Hexagonal Ti2NiPtIn2 from first principles

This crystal was built from TiPtAl (P63/mmc) by replacing Al by In, then making a 1 + 1 superlattice of Pt and Ni (0001) planes.

Method
The geometry is from r2SCAN (VASP, 450 eV cutoff) under symmetry constraints. Single-point runs followed with the hybrid HSE06 (VASP). Values from PBEsol (VASP) and the machine-learned potential MACE-MPA-0 follow a separate relaxation.

Computing times, on virtual CPUs of a shared Intel Xeon server
Method | k-points | One run
r2SCAN (VASP) | 9×9×7 | not given
r2SCAN (GPAW) | 9×9×7 | 3.6 min on 4 CPUs
PBEsol (VASP) | 9×9×7 | not given
LAK (VASP) | 9×9×7 | not given
rMS-RPBEl (VASP) | 9×9×7 | not given
HSE06 (VASP) | 8×8×6 | not given
MACE-MPA-0 | n/a | under 1 s on 1 CPU
PBEsol+DMFT (w2dynamics) | 8×8×6 | not given
One run is the wall time to compute the 6-atom cell from scratch, at fixed geometry with those k-points, plus any analysis of its bands, orbitals and charges, which differs between methods. HSE06 (VASP) takes its exact exchange from every second k-point along each axis. DMFT's k-points and times are for primitive cells, which can have fewer atoms, and one run covers its bands and all the iterations of its loop.

The properties listed below are for a state with no moment on Ni. HSE06 tends to make a metal's bands too wide and its moments too large, so a GGA is often nearer to measurement. The density of states is a broadened average over interpolated bands, and can be 20% or more from the value at the Fermi level itself.

Structure
data_Ti2NiPtIn2
_symmetry_space_group_name_H-M 'P-6m2'
_symmetry_Int_Tables_number 187
_cell_length_a 4.553
_cell_length_b 4.553
_cell_length_c 5.562
_cell_angle_alpha 90
_cell_angle_beta 90
_cell_angle_gamma 120
loop_
_atom_site_label
_atom_site_fract_x
_atom_site_fract_y
_atom_site_fract_z
In1 0.3333 0.6667 0.5
In2 0.6667 0.3333 0
Ti1 0 0 0.2472
Ni1 0.3333 0.6667 0
Pt1 0.6667 0.3333 0.5

Stability
At 0 K, MACE-MPA-0 finds it unstable, with imaginary vibration in a supercell of 48 atoms (down to 33i cm⁻¹).

Properties
Property | Method and value
Formation energy (eV/atom) | r2SCAN gives −0.448, PBEsol gives −0.424, MACE-MPA-0 gives −0.376
Volume per atom (Å³) | r2SCAN gives 16.64, PBEsol gives 16.24, MACE-MPA-0 gives 16.80
Bulk modulus (GPa) | MACE-MPA-0 gives 121
Density of states within 0.4 eV of E_F (states/eV per atom) | r2SCAN gives 0.73, HSE06 gives 0.46, PBEsol gives 0.77

It has no band gap in r2SCAN. It has none in HSE06 either. Dynamical mean-field theory (PBEsol+DMFT in w2dynamics; U = 8.5 eV and J = 0.93 eV on Ni d; U = 3.7 eV and J = 0.57 eV on Ti d) describes the paramagnet at 600 K. Such results depend on U and J. The paramagnet is a Fermi liquid. It has a mass enhancement of 1.3 and no large unscreened d moment.